Monoclinic Na2CoAlO4 from first principles

The starting structure is that of LiCoO2 (R-3m), with half of the Co replaced by Al and Li replaced by Na in one ordered arrangement.

We optimised the atoms and lattice with plane-wave PBEsol in VASP, keeping the symmetry. We then ran mBJ (VASP) and PBE (GPAW) on the result. For comparison we relaxed it with the machine-learned potential PET-MAD-S 1.6.

Computing times, on virtual CPUs of a shared server
Method | k-points | One run
PBEsol (VASP) | 9×9×5 | not given
PBE (GPAW) | 9×9×5 | 4.7 min on 2 CPUs
mBJ (VASP) | 9×9×5 | not given
PET-MAD-S 1.6 | n/a | under 1 s on 1 CPU
One run is the wall time to compute the 8-atom cell from scratch, at fixed geometry with those k-points, plus any analysis of its bands, orbitals and charges, which differs between methods.

The properties listed below are for a state with no moment on Co. In PBEsol, the valence edge lies off the points of symmetry and was only roughly located, which at times puts the hole mass 10% or more off.

{"space_group": "C2/m (No. 12)", "abc_angstrom": [10.619, 2.878, 4.964], "angles": [90, 98.81, 90], "sites": [["O", "4i", 0.0961, 0, 0.8692], ["O", "4i", 0.5936, 0, 0.3623], ["Na", "4i", 0.2532, 0, 0.2548], ["Al", "2b", 0, 0.5, 0], ["Co", "2c", 0, 0, 0.5]]}

Na has 6 O at 2.30 to 2.35 Å; Al has 6 O at 1.92 to 1.93 Å; Co has 6 O at 1.93 to 1.96 Å.

At 0 K, PBEsol finds no imaginary vibration at the zone centre.

Property | Method and value
Band gap (eV) | PBEsol gives 1.08, mBJ gives 4.21, PBE gives 1.23
Formation energy (eV/atom) | PBEsol gives −2.008
Volume per atom (Å³) | PBEsol gives 9.37, PET-MAD-S 1.6 gives 9.30
Bulk modulus (GPa) | PBEsol gives 146, PET-MAD-S 1.6 gives 140
Harmonic-mean hole mass (m_e) | PBEsol gives 4.77
Shear modulus (GPa) | PBEsol gives 98, PET-MAD-S 1.6 gives 102
Debye temperature from elasticity (K) | PBEsol gives 743, PET-MAD-S 1.6 gives 756
Highest TO phonon at Γ (cm⁻¹) | PBEsol gives 610, PET-MAD-S 1.6 gives 617

In PBEsol the gap is nearly direct; the valence edge is mainly Co d; the conduction edge is mainly Co d.